Relaxed structures: EuNiGe3

One point defect at a time was put into EuNiGe3: Ni vacancy; Xe interstitial. The perfect cell has 25 atoms. Its lattice was held, and the atoms relaxed.

A neutral Ni vacancy in EuNiGe3 (I4mm), 25-atom cell, spin-polarized, relaxed in PBEsol:
{"group": "I4", "cell": {"a": 9.585, "c": 9.723}, "sites": [["Eu", "2a", 0, 0, 0.2037], ["Eu", "8c", 0.1021, 0.6983, 0.6984], ["Ge", "2a", 0, 0, 0.637], ["Ge", "4b", 0, 0.5, 0.453], ["Ge", "8c", 0.0956, 0.1903, 0.9459], ["Ge", "8c", 0.0978, 0.7014, 0.1195], ["Ge", "8c", 0.099, 0.1993, 0.4571], ["Ni", "8c", 0.1021, 0.7005, 0.3568]]}

A neutral Ni vacancy in EuNiGe3 (I4mm), 25-atom cell, spin-polarized, relaxed in r2SCAN:
{"group": "I4", "cell": {"a": 9.675, "c": 9.81}, "sites": [["Eu", "2a", 0, 0, 0.2069], ["Eu", "8c", 0.1009, 0.701, 0.7], ["Ge", "2a", 0, 0, 0.6167], ["Ge", "4b", 0, 0.5, 0.4539], ["Ge", "8c", 0.097, 0.7004, 0.1193], ["Ge", "8c", 0.0971, 0.1937, 0.9514], ["Ge", "8c", 0.1009, 0.2017, 0.4545], ["Ni", "8c", 0.1016, 0.6994, 0.3564]]}

A neutral Xe interstitial in EuNiGe3 (I4mm), 25-atom cell, spin-polarized, relaxed in PBEsol:
26
Lattice="2.1432 -6.4297 4.8616 6.4297 2.1432 -4.8616 6.4297 2.1432 4.8616" pbc="T T T"
Ge 6.324 0.101 -2.568
Ge 8.7 2.142 -2.529
Eu 4.408 0.187 0.025
Eu 8.703 -4.2 0.231
Eu 8.373 0.346 0.167
Ge 6.342 -2.166 0.606
Ge 10.737 2.354 0.637
Ge 6.582 -4.095 2.322
Ge 4.239 -2.049 2.295
Ge 10.513 0.223 2.263
Ge 8.853 -2.031 2.427
Ge 6.386 1.381 2.422
Ge 8.828 2.402 2.379
Ge 6.535 -0.905 2.581
Ni 8.702 -4.223 3.184
Xe 2.105 -4.115 3.162
Ni 4.39 0.141 3.226
Ni 8.488 0.215 3.295
Ni 12.491 0.177 3.277
Ni 4.598 -4.111 3.352
Eu 10.749 -1.994 4.872
Eu 6.223 -2.047 5.061
Ge 8.508 -3.75 5.332
Ge 4.304 -4.216 5.585
Ge 8.549 0.063 5.557
Ge 6.116 -4.119 7.274
